Relaxed structures: MgCd2STe2

In MgCd2STe2, one Cd atom in 12 (site 3 of 4) was replaced by V, Sb or Hg. All runs used one cell of 36 atoms, in which the atoms and the lattice relaxed.

MgCd2STe2 (Cm), relaxed in HSE06:
{"group": "Cm", "cell": {"a": 16.406, "b": 4.465, "c": 10.616, "beta": 105.64}, "sites": [["Cd", "2a", 0.0541, 0.5, 0.084], ["Cd", "2a", 0.223, 0, 0.4436], ["Cd", "2a", 0.2738, 0, 0.037], ["Cd", "2a", 0.3884, 0.5, 0.7998], ["Mg", "2a", 0.1146, 0.5, 0.7492], ["Mg", "2a", 0.4477, 0.5, 0.392], ["S", "2a", 0.1837, 0.5, 0.9826], ["S", "2a", 0.4001, 0, 0.9307], ["Te", "2a", 0.0151, 0, 0.6649], ["Te", "2a", 0.0675, 0, 0.249], ["Te", "2a", 0.2333, 0.5, 0.6068], ["Te", "2a", 0.3487, 0, 0.3105]]}

MgCd2STe2 (Cm), relaxed in PBEsol:
{"group": "Cm", "cell": {"a": 16.233, "b": 4.428, "c": 10.541, "beta": 105.79}, "sites": [["Cd", "2a", 0.0541, 0.5, 0.082], ["Cd", "2a", 0.2228, 0, 0.4421], ["Cd", "2a", 0.2744, 0, 0.0375], ["Cd", "2a", 0.3869, 0.5, 0.7999], ["Mg", "2a", 0.1151, 0.5, 0.7513], ["Mg", "2a", 0.4489, 0.5, 0.3932], ["S", "2a", 0.1854, 0.5, 0.9858], ["S", "2a", 0.3996, 0, 0.9299], ["Te", "2a", 0.0144, 0, 0.6671], ["Te", "2a", 0.0675, 0, 0.2464], ["Te", "2a", 0.2322, 0.5, 0.6046], ["Te", "2a", 0.3488, 0, 0.3102]]}

MgCd2STe2 (Cm), relaxed in r2SCAN:
{"group": "Cm", "cell": {"a": 16.408, "b": 4.467, "c": 10.596, "beta": 105.75}, "sites": [["Cd", "2a", 0.0542, 0.5, 0.0829], ["Cd", "2a", 0.2233, 0, 0.4432], ["Cd", "2a", 0.2736, 0, 0.0368], ["Cd", "2a", 0.388, 0.5, 0.8005], ["Mg", "2a", 0.1145, 0.5, 0.7493], ["Mg", "2a", 0.4481, 0.5, 0.3921], ["S", "2a", 0.1841, 0.5, 0.9831], ["S", "2a", 0.3998, 0, 0.9308], ["Te", "2a", 0.0149, 0, 0.6659], ["Te", "2a", 0.0675, 0, 0.2481], ["Te", "2a", 0.2328, 0.5, 0.6066], ["Te", "2a", 0.3491, 0, 0.3106]]}

V substituting for Cd (site 3 of 4) in MgCd2STe2 (Cm), 1 in 12, spin-polarized, relaxed in HSE06:
36
Lattice="8.1801 -6.6644 0.0412 8.1801 6.6644 0.0412 -2.7813 0 10.2415" pbc="T T T"
Cd 4.38 0.002 0.4
Cd 12.56 2.22 0.442
Cd 12.553 -2.221 0.503
Cd 8.827 -4.49 0.866
Cd 8.827 0.047 0.866
Cd 8.85 4.443 0.956
Te 8.568 -2.221 2.506
Te 0.389 0.007 2.599
Te 8.569 2.215 2.64
Te 4.824 -4.448 3.195
Te 4.824 0.005 3.195
Te 4.658 4.443 3.278
Mg 6.218 -2.221 4.022
Mg 14.343 -0.034 4.103
Mg 6.163 2.256 4.062
V 10.381 -2.221 4.564
Cd 2.393 0.043 4.588
Cd 10.573 2.178 4.629
Te 2.163 -2.221 6.233
Te 2.227 2.315 6.238
Te 10.407 -0.094 6.279
Te 6.621 -2.221 6.809
Te -1.56 0.007 6.798
Te 6.62 2.215 6.839
Mg 8.033 -4.437 7.702
Mg 8.033 -0.006 7.702
Mg 7.994 4.443 7.729
Cd 4.164 -2.221 8.203
Cd 12.357 -0.025 8.295
Cd 4.177 2.246 8.254
S 3.968 -4.447 9.549
S 3.968 0.004 9.549
S 3.979 4.443 9.63
S 0.276 -2.221 10.077
S 8.459 0.005 10.098
S 0.279 2.216 10.057

V substituting for Cd (site 3 of 4) in MgCd2STe2 (Cm), 1 in 12, spin-polarized, relaxed in PBEsol:
36
Lattice="8.0843 -6.5913 0.0116 8.0843 6.5913 0.0116 -2.7855 0 10.1956" pbc="T T T"
Cd 12.4 -2.197 0.411
Cd 4.328 -0.004 0.381
Cd 12.412 2.201 0.392
Cd 8.731 -4.426 0.826
Cd 8.731 0.031 0.826
Cd 8.751 4.394 0.892
Te 8.572 -2.197 2.531
Te 0.364 0.004 2.562
Te 8.448 2.193 2.573
Te 4.762 -4.381 3.149
Te 4.762 -0.013 3.149
Te 4.53 4.394 3.213
Mg 6.192 -2.197 4.007
Mg 14.155 -0.036 4.034
Mg 6.071 2.233 4.023
V 10.303 -2.197 4.53
Cd 2.351 0.03 4.522
Cd 10.436 2.167 4.534
Te 2.172 2.313 6.148
Te 2.102 -2.197 6.178
Te 10.256 -0.116 6.16
Te 6.494 -2.197 6.779
Te -1.596 0.01 6.771
Te 6.488 2.187 6.783
Mg 7.91 -4.389 7.649
Mg 7.91 -0.005 7.649
Mg 7.863 4.394 7.675
Cd 4.063 -2.197 8.155
Cd 12.162 -0.013 8.221
Cd 4.078 2.21 8.209
S 3.882 -4.39 9.492
S 3.882 -0.004 9.492
S 3.887 4.394 9.548
S 0.242 -2.197 10.043
S 8.334 0.011 10.036
S 0.25 2.186 10.025

V substituting for Cd (site 3 of 4) in MgCd2STe2 (Cm), 1 in 12, spin-polarized, relaxed in r2SCAN:
36
Lattice="8.1794 -6.6634 0.0382 8.1794 6.6634 0.0382 -2.7847 0 10.2155" pbc="T T T"
Cd 4.375 0.002 0.397
Cd 12.555 2.219 0.436
Cd 12.551 -2.221 0.508
Cd 8.832 -4.492 0.846
Cd 8.832 0.05 0.846
Cd 8.855 4.442 0.94
Te 8.577 -2.221 2.489
Te 0.387 0.007 2.585
Te 8.567 2.214 2.623
Te 4.828 -4.446 3.186
Te 4.828 0.004 3.186
Te 4.646 4.442 3.286
Mg 6.225 -2.221 4.01
Mg 14.343 -0.034 4.091
Mg 6.164 2.256 4.053
V 10.37 -2.221 4.535
Cd 2.394 0.046 4.572
Cd 10.574 2.175 4.61
Te 2.157 -2.221 6.214
Te 10.405 -0.109 6.245
Te 2.226 2.331 6.207
Te 6.612 -2.221 6.798
Te -1.565 0.01 6.792
Te 6.614 2.211 6.83
Mg 8.034 -4.433 7.677
Mg 8.034 -0.01 7.677
Mg 7.988 4.442 7.706
Cd 4.154 -2.221 8.187
Cd 4.164 2.246 8.236
Cd 12.343 -0.025 8.275
S 3.957 -4.445 9.524
S 3.957 0.003 9.524
S 3.97 4.442 9.608
S 0.283 2.217 10.033
S 0.277 -2.221 10.054
S 8.462 0.004 10.072

Sb substituting for Cd (site 3 of 4) in MgCd2STe2 (Cm), 1 in 12, spin-polarized, relaxed in HSE06:
36
Lattice="8.2138 -6.6936 0 8.2138 6.6936 0 -2.8466 0 10.3528" pbc="T T T"
Cd 12.637 -2.231 0.448
Cd 4.438 -0.002 0.374
Cd 12.652 2.233 0.374
Cd 8.905 -4.537 0.799
Cd 8.905 0.074 0.799
Cd 8.92 4.462 0.908
Te 8.426 -2.231 2.275
Te 0.402 0.004 2.594
Te 8.615 2.227 2.594
Te 4.87 -4.474 3.19
Te 4.87 0.012 3.19
Te 4.684 4.462 3.23
Mg 6.259 -2.231 4.032
Mg 14.401 -0.08 4.011
Mg 6.188 2.312 4.011
Cd 2.432 -0.04 4.538
Cd 10.646 2.271 4.538
Sb 9.968 -2.231 4.887
Te 2.163 -2.231 6.282
Te 10.36 0.181 6.445
Te 2.146 2.051 6.445
Te -1.625 -0.03 6.828
Te 6.588 2.261 6.828
Te 6.614 -2.231 6.857
Mg 8.012 4.462 7.746
Mg 7.94 -4.501 7.785
Mg 7.94 0.039 7.785
Cd 4.164 -2.231 8.283
Cd 12.43 -0.04 8.338
Cd 4.216 2.272 8.338
S 3.953 -4.486 9.607
S 3.953 0.024 9.607
S 3.971 4.462 9.685
S 0.249 -2.231 10.15
S 8.459 0.021 10.158
S 0.246 2.21 10.158

Sb substituting for Cd (site 3 of 4) in MgCd2STe2 (Cm), 1 in 12, spin-polarized, relaxed in PBEsol:
36
Lattice="8.1131 -6.6413 0.0304 8.1131 6.6413 0.0304 -2.7733 0 10.2642" pbc="T T T"
Cd 4.385 -0.01 0.362
Cd 12.498 2.223 0.392
Cd 12.428 -2.214 0.479
Cd 8.79 -4.519 0.819
Cd 8.79 0.092 0.819
Cd 8.816 4.428 0.915
Te 8.395 -2.214 2.306
Te 0.361 -0.011 2.571
Te 8.474 2.225 2.602
Te 4.812 -4.439 3.146
Te 4.812 0.012 3.146
Te 12.618 -2.214 3.282
Mg 6.194 -2.214 3.999
Mg 6.068 2.299 4.04
Mg 14.182 -0.085 4.07
Cd 2.393 -0.063 4.471
Cd 10.506 2.277 4.501
Sb 9.914 -2.214 4.91
Te 2.201 -2.214 6.234
Te 10.31 0.229 6.43
Te 2.197 1.985 6.399
Te 6.622 -2.214 6.788
Te -1.578 -0.036 6.785
Te 6.535 2.25 6.815
Mg 7.968 4.428 7.73
Mg 7.897 -4.474 7.763
Mg 7.896 0.046 7.763
Cd 4.192 -2.214 8.22
Cd 4.201 2.262 8.333
Cd 12.314 -0.048 8.363
S 3.956 -4.436 9.542
S 3.956 0.008 9.542
S 3.927 4.428 9.66
S 0.295 -2.214 10.096
S 8.403 0.028 10.135
S 0.29 2.186 10.104

Sb substituting for Cd (site 3 of 4) in MgCd2STe2 (Cm), 1 in 12, spin-polarized, relaxed in r2SCAN:
36
Lattice="8.2011 -6.7048 -0.0198 8.2011 6.7048 -0.0198 -2.8672 0 10.3331" pbc="T T T"
Cd 12.612 -2.235 0.428
Cd 4.443 -0.005 0.377
Cd 12.644 2.24 0.357
Cd 8.907 -4.57 0.75
Cd 8.907 0.1 0.75
Cd 8.916 4.47 0.878
Te 8.359 -2.235 2.158
Te 0.392 0.001 2.581
Te 8.593 2.234 2.561
Te 4.871 -4.472 3.189
Te 4.871 0.002 3.189
Te 4.659 4.47 3.231
Mg 6.277 -2.235 4.033
Mg 14.37 -0.081 3.977
Mg 6.169 2.316 3.996
Cd 2.426 -0.048 4.523
Cd 10.628 2.283 4.503
Sb 9.879 -2.235 4.779
Te 2.14 -2.235 6.268
Te 10.322 0.166 6.372
Te 2.121 2.069 6.392
Te -1.642 -0.03 6.832
Te 6.559 2.265 6.812
Te 6.578 -2.235 6.863
Mg 7.92 -4.51 7.748
Mg 7.92 0.04 7.748
Mg 7.982 4.47 7.717
Cd 4.128 -2.235 8.283
Cd 12.375 -0.054 8.285
Cd 4.174 2.289 8.304
S 3.915 -4.511 9.564
S 3.915 0.041 9.564
S 3.929 4.47 9.658
S 0.238 -2.235 10.137
S 8.443 0.027 10.119
S 0.241 2.208 10.139

Hg substituting for Cd (site 3 of 4) in MgCd2STe2 (Cm), 1 in 12, relaxed in HSE06:
36
Lattice="8.2018 -6.698 -0.0095 8.2018 6.698 -0.0095 -2.8528 0 10.228" pbc="T T T"
Cd 12.585 -2.233 0.361
Cd 4.386 0 0.372
Cd 12.588 2.233 0.363
Cd 8.848 4.465 0.846
Cd 8.85 -4.464 0.851
Cd 8.85 -0.001 0.851
Te 8.602 -2.233 2.539
Te 0.395 -0.001 2.544
Te 8.597 2.233 2.535
Te 4.835 -4.463 3.168
Te 4.835 -0.002 3.168
Te 4.844 4.465 3.165
Mg 6.228 -2.233 4.003
Mg 14.427 0.005 3.994
Mg 6.225 2.228 4.003
Hg 10.609 -2.233 4.527
Cd 2.391 -0.002 4.529
Cd 10.593 2.234 4.519
Te 2.095 -2.233 6.202
Te 10.295 0.005 6.192
Te 2.093 2.228 6.201
Te 6.551 -2.233 6.791
Te -1.649 0 6.802
Te 6.553 2.233 6.792
Mg 7.941 -4.464 7.652
Mg 7.941 -0.002 7.652
Mg 7.945 4.465 7.651
Cd 4.088 -2.233 8.175
Cd 12.29 0 8.163
Cd 4.088 2.233 8.173
S 3.908 -4.465 9.513
S 3.908 0 9.513
S 3.907 4.465 9.511
S 0.209 -2.233 10.046
S 8.411 0 10.037
S 0.209 2.232 10.046

Hg substituting for Cd (site 3 of 4) in MgCd2STe2 (Cm), 1 in 12, relaxed in PBEsol:
36
Lattice="8.1173 -6.6419 -0.0215 8.1173 6.6419 -0.0215 -2.8384 0 10.156" pbc="T T T"
Cd 12.462 -2.214 0.341
Cd 12.464 2.214 0.343
Cd 4.347 0 0.365
Cd 8.764 -4.427 0.814
Cd 8.764 -0.001 0.814
Cd 8.762 4.428 0.81
Te 8.513 -2.214 2.481
Te 0.395 -0.001 2.502
Te 8.512 2.215 2.48
Te 4.779 -4.426 3.13
Te 4.779 -0.002 3.13
Te 4.795 4.428 3.126
Mg 6.169 -2.214 3.974
Mg 14.286 0.006 3.953
Mg 6.169 2.208 3.975
Hg 10.495 -2.214 4.465
Cd 2.362 -0.003 4.478
Cd 10.48 2.217 4.456
Te 2.057 -2.214 6.134
Te 10.171 0.01 6.115
Te 2.053 2.204 6.137
Te 6.457 -2.214 6.75
Te -1.66 -0.001 6.772
Te 6.457 2.215 6.751
Mg 7.847 -4.427 7.604
Mg 7.847 -0.001 7.604
Mg 7.853 4.428 7.602
Cd 4.014 -2.214 8.11
Cd 12.13 0.001 8.087
Cd 4.013 2.213 8.108
S 3.849 -4.427 9.43
S 3.849 -0.001 9.43
S 3.848 4.428 9.427
S 0.208 -2.214 10.001
S 8.326 0 9.981
S 0.209 2.214 10.003

Hg substituting for Cd (site 3 of 4) in MgCd2STe2 (Cm), 1 in 12, relaxed in r2SCAN:
36
Lattice="8.2036 -6.7011 -0.016 8.2036 6.7011 -0.016 -2.8616 0 10.2086" pbc="T T T"
Cd 12.583 -2.234 0.345
Cd 4.384 0 0.366
Cd 12.588 2.234 0.35
Cd 8.857 -4.465 0.832
Cd 8.857 -0.002 0.832
Cd 8.855 4.467 0.827
Te 8.603 -2.234 2.516
Te 0.397 0 2.529
Te 8.6 2.234 2.513
Te 4.839 -4.465 3.159
Te 4.839 -0.002 3.159
Te 4.855 4.467 3.151
Mg 6.233 -2.234 3.99
Mg 14.435 0.006 3.975
Mg 6.231 2.228 3.991
Hg 10.621 -2.234 4.507
Cd 2.395 -0.002 4.513
Cd 10.598 2.235 4.497
Te 2.084 -2.234 6.184
Te 10.284 0.009 6.172
Te 2.081 2.224 6.188
Te 6.54 -2.234 6.781
Te -1.664 -0.001 6.798
Te 6.54 2.235 6.782
Mg 7.931 -4.466 7.631
Mg 7.931 -0.001 7.631
Mg 7.938 4.467 7.629
Cd 12.277 0 8.145
Cd 4.073 -2.234 8.162
Cd 4.073 2.234 8.161
S 3.896 -4.467 9.491
S 3.896 -0.001 9.491
S 3.894 4.467 9.489
S 0.207 -2.234 10.028
S 8.41 0.001 10.013
S 0.207 2.233 10.029
